Relaxed structures: Ag3PSe4

The amount of Si in Ag3PSe4 was varied, by putting it in place of one Se atom (site 1 of 3) in cells of 32 and 16 atoms. In each cell the atoms and the lattice relaxed.

Si substituting for Se (site 1 of 3) in Ag3PSe4 (Pmn21), 6.25% Si, relaxed in r2SCAN:
32
Lattice="0 -7.3482 -6.7172 0 7.3809 -6.7531 7.8169 0.0164 -6.7352" pbc="T T T"
Ag 6.074 -2.026 -16.568
Se 3.875 0.506 -14.265
Se 5.774 -2.584 -13.992
Se 5.633 4.731 -13.752
P 4.014 -1.46 -13.232
Ag 5.505 -5.145 -13.018
Ag 5.528 2.083 -13.023
Ag 2.312 2.22 -13.036
Se 4.17 -1.375 -10.959
Se 0 -0.47 -10.976
Se 3.647 5.989 -10.977
Se 1.791 -4.715 -10.487
Se 6.031 -4.688 -10.486
Se 6.026 2.649 -10.505
Se 1.786 2.676 -10.504
Ag 3.861 1.154 -10.361
Ag 3.956 -6.211 -10.343
P 0 1.473 -9.875
Ag 1.743 -2.043 -9.833
Ag 6.404 -2.096 -9.584
Ag 1.413 5.269 -9.602
Se 0 1.396 -7.664
Se 0 -5.885 -7.571
Se 3.942 0.49 -7.53
Se 2.042 -2.6 -7.257
Ag 0 6.249 -7.242
Se 2.184 4.714 -7.017
P 3.803 -1.476 -6.497
Ag 0 -0.998 -6.513
Ag 2.289 2.066 -6.288
Si 0 -0.591 -4.163
P 0 1.467 -3.091

Si substituting for Se (site 1 of 3) in Ag3PSe4 (Pmn21), 6.25% Si, relaxed in PBEsol:
32
Lattice="0 -7.2805 -6.5707 0 7.308 -6.6004 7.7044 0.0137 -6.5856" pbc="T T T"
Ag 6.033 -2.022 -16.209
Se 3.82 0.501 -14.028
Se 5.689 -2.624 -13.69
Se 5.598 4.672 -13.404
P 3.956 -1.444 -12.925
Ag 5.406 2.067 -12.756
Ag 5.377 -5.13 -12.718
Ag 2.328 2.165 -12.733
Se 0 -0.472 -10.78
Se 3.607 5.962 -10.651
Se 4.098 -1.332 -10.636
Se 1.774 -4.641 -10.259
Se 1.777 2.688 -10.25
Se 5.93 2.653 -10.274
Ag 3.89 -6.105 -10.223
Se 5.928 -4.606 -10.236
Ag 3.814 1.189 -10.238
Ag 1.672 -2.036 -9.623
P 0 1.459 -9.62
Ag 1.416 5.223 -9.355
Ag 6.288 -2.072 -9.341
Se 3.884 0.488 -7.442
Se 0 1.344 -7.394
Se 0 -5.82 -7.333
Se 2.015 -2.637 -7.105
Ag 0 6.208 -7.071
Se 2.107 4.658 -6.818
Ag 0 -1.09 -6.446
P 3.749 -1.458 -6.34
Ag 2.298 2.054 -6.17
Si 0 -0.625 -4.104
P 0 1.43 -3.016

Si substituting for Se (site 1 of 3) in Ag3PSe4 (Pmn21), 12.5% Si, spin-polarized, relaxed in r2SCAN:
16
Lattice="0 -0.1126 6.6233 0 7.4361 -0.1249 -7.7473 0 0" pbc="T T T"
P -3.874 5.866 0.165
Ag -5.436 2.049 0.404
Ag -2.311 2.049 0.404
Si 0 6.801 2.256
Se -3.874 5.988 2.447
Ag -3.874 1.149 2.934
Se -5.979 2.667 2.886
Se -1.768 2.667 2.886
P 0 1.413 3.449
Ag -6.312 5.412 3.693
Ag -1.435 5.412 3.693
Se 0 1.347 5.692
Se -3.874 0.25 5.799
Se -5.649 4.58 6.158
Se -2.098 4.58 6.158
Ag 0 6.3 6.442

Si substituting for Se (site 1 of 3) in Ag3PSe4 (Pmn21), 12.5% Si, spin-polarized, relaxed in PBEsol:
16
Lattice="0 -0.1383 6.4838 0 7.337 -0.1527 -7.6631 0 0" pbc="T T T"
P -3.832 5.809 0.165
Ag -5.36 2.024 0.383
Ag -2.303 2.024 0.383
Si 0 6.635 2.132
Se -3.832 5.956 2.464
Ag -3.832 1.186 2.823
Se -5.912 2.654 2.828
Se -1.751 2.654 2.828
P 0 1.346 3.364
Ag -6.222 5.333 3.615
Ag -1.441 5.333 3.615
Se -3.832 0.242 5.616
Se 0 1.277 5.627
Se -5.593 4.459 6.017
Se -2.07 4.459 6.017
Ag 0 6.126 6.178
